Relaxed structures: Co2Pd

In Co2Pd, every Co atom was replaced by Mn or Ni. Each began in the structure of Co2Pd, and the atoms and the lattice relaxed within its symmetry.

Co2Pd (P-3m1), spin-polarized, relaxed in SCAN (VASP):
{"group": "P-3m1", "cell": {"a": 2.604, "c": 6.219}, "sites": [["Co", "2d", "1/3", "2/3", 0.6507], ["Pd", "1a", 0, 0, 0]]}

Mn2Pd (P-3m1), relaxed in PBE (GPAW) (doubtful):
{"group": "P-3m1", "cell": {"a": 2.603, "c": 6.323}, "sites": [["Mn", "2d", "1/3", "2/3", 0.645], ["Pd", "1a", 0, 0, 0]]}

Mn2Pd (P-3m1), relaxed in PBEsol (VASP) (doubtful):
{"group": "P-3m1", "cell": {"a": 2.564, "c": 6.219}, "sites": [["Mn", "2d", "1/3", "2/3", 0.6449], ["Pd", "1a", 0, 0, 0]]}

Mn2Pd (P-3m1), relaxed in SCAN (VASP) (doubtful):
{"group": "P-3m1", "cell": {"a": 2.569, "c": 6.222}, "sites": [["Mn", "2d", "1/3", "2/3", 0.644], ["Pd", "1a", 0, 0, 0]]}

Ni2Pd (P-3m1), spin-polarized, relaxed in SCAN (VASP) (doubtful):
{"group": "P-3m1", "cell": {"a": 2.612, "c": 6.157}, "sites": [["Ni", "2d", "1/3", "2/3", 0.6518], ["Pd", "1a", 0, 0, 0]]}
